Relaxed structures: GeAs

Films of GeAs with (100) faces were cut to different thicknesses. Each has the bulk's composition, and bare surfaces. The in-plane lattice was held at the bulk's, and all atoms relaxed.

The (100) surface of GeAs (I4mm), 5.6 Å film, relaxed in PBE (GPAW):
6
Lattice="6.0325 0 0 0 3.7298 0 0 0 16.7303" pbc="T T F"
Ge 3.018 1.865 6.61
As 5.526 1.865 6.655
As 2.472 0 8.365
Ge 6.031 0 8.365
Ge 3.018 1.865 10.12
As 5.526 1.865 10.076

The (100) surface of GeAs (I4mm), 9.3 Å film, relaxed in PBE (GPAW):
10
Lattice="6.0325 0 0 0 3.7298 0 0 0 20.4607" pbc="T T F"
Ge 2.994 1.865 6.56
As 5.546 1.865 6.631
As 2.493 0 8.265
Ge 6.032 0 8.251
Ge 2.99 1.865 10.23
As 5.529 1.865 10.23
As 2.493 0 12.195
Ge 6.032 0 12.21
As 5.546 1.865 13.83
Ge 2.994 1.865 13.9

The (100) surface of GeAs (I4mm), 13.1 Å film, relaxed in PBE (GPAW):
14
Lattice="6.0325 0 0 0 3.7298 0 0 0 24.191" pbc="T T F"
Ge 3.022 1.865 6.555
As 5.555 1.865 6.595
Ge 0.003 0 8.223
As 2.503 0 8.288
Ge 2.998 1.865 10.217
As 5.526 1.865 10.235
As 2.453 0 12.095
Ge 5.979 0 12.095
Ge 2.998 1.865 13.974
As 5.526 1.865 13.956
As 2.503 0 15.903
Ge 0.003 0 15.968
Ge 3.022 1.865 17.636
As 5.555 1.865 17.596

The (100) surface of GeAs (I4mm), 16.8 Å film, relaxed in PBE (GPAW):
18
Lattice="6.0325 0 0 0 3.7298 0 0 0 27.9213" pbc="T T F"
Ge 3.064 1.865 6.58
As 5.601 1.865 6.573
Ge 0.037 0 8.192
As 2.543 0 8.336
Ge 3.013 1.865 10.202
As 5.539 1.865 10.23
Ge 5.941 0 12.07
As 2.431 0 12.151
Ge 2.92 1.865 13.961
As 5.444 1.865 13.961
As 2.431 0 15.77
Ge 5.941 0 15.851
Ge 3.013 1.865 17.719
As 5.539 1.865 17.691
As 2.543 0 19.585
Ge 0.037 0 19.729
Ge 3.064 1.865 21.342
As 5.601 1.865 21.348
